MoTi3NiSi7 (Pmm2)

This crystal was built from MoCo3NiSi7 (Pmm2; itself made from CoSi2 by substitution) by replacing Co by Ti.

Structure relaxed by r2SCAN in the program VASP. Relaxed separately: PBEsol (VASP) and the machine-learned potential PET-OMat-S.

Computing times, on virtual CPUs of a shared Intel Xeon server
Method | k-points | One run
r2SCAN (VASP) | 9×4×6 | 3.8 min on 8 CPUs
PBEsol (VASP) | 9×4×6 | 4 min on 2 CPUs
PET-OMat-S | n/a | under 1 s on 1 CPU
One run is the wall time to compute the 12-atom cell from scratch, at fixed geometry with those k-points, plus any analysis of its bands, orbitals and charges, which differs between methods.

An atom moved by 1.7 Å as the cell relaxed, so its bonds may not be those that it was built with. The cell's proportions changed by 68% as it relaxed. A machine-learned potential finds that this structure, once disturbed, distorts and gains at least 84 meV per atom. The properties listed below are for a state with no moment on Ni. The density of states is a broadened average over interpolated bands, and can be 20% or more from the value at the Fermi level itself.

data_MoTi3NiSi7
_symmetry_space_group_name_H-M 'Pmm2'
_symmetry_Int_Tables_number 25
_cell_length_a 2.818
_cell_length_b 9.72
_cell_length_c 6.658
_cell_angle_alpha 90
_cell_angle_beta 90
_cell_angle_gamma 90
loop_
_atom_site_label
_atom_site_fract_x
_atom_site_fract_y
_atom_site_fract_z
Si1 0.5 0.2093 0.6218
Si2 0.5 0.2234 0.267
Si3 0 0 0.1494
Si4 0 0.5 0.3373
Si5 0 0.5 0.9896
Ti1 0 0.2486 0.9439
Ti2 0.5 0.5 0.6692
Ni1 0.5 0 0.4244
Mo1 0 0 0.7645

Formation energy (eV/atom): r2SCAN gives −0.120, PBEsol gives −0.235, PET-OMat-S gives −0.175
Volume per atom (Å³): r2SCAN gives 15.20, PBEsol gives 14.79, PET-OMat-S gives 15.31
Density of states within 0.4 eV of E_F (states/eV per atom): r2SCAN gives 0.52, PBEsol gives 0.58

It has no band gap in r2SCAN, and the states at the Fermi level are mainly Ti d and Mo d.

At 0 K, PET-OMat-S finds it unstable, with imaginary vibration at the zone centre (down to 101i cm⁻¹).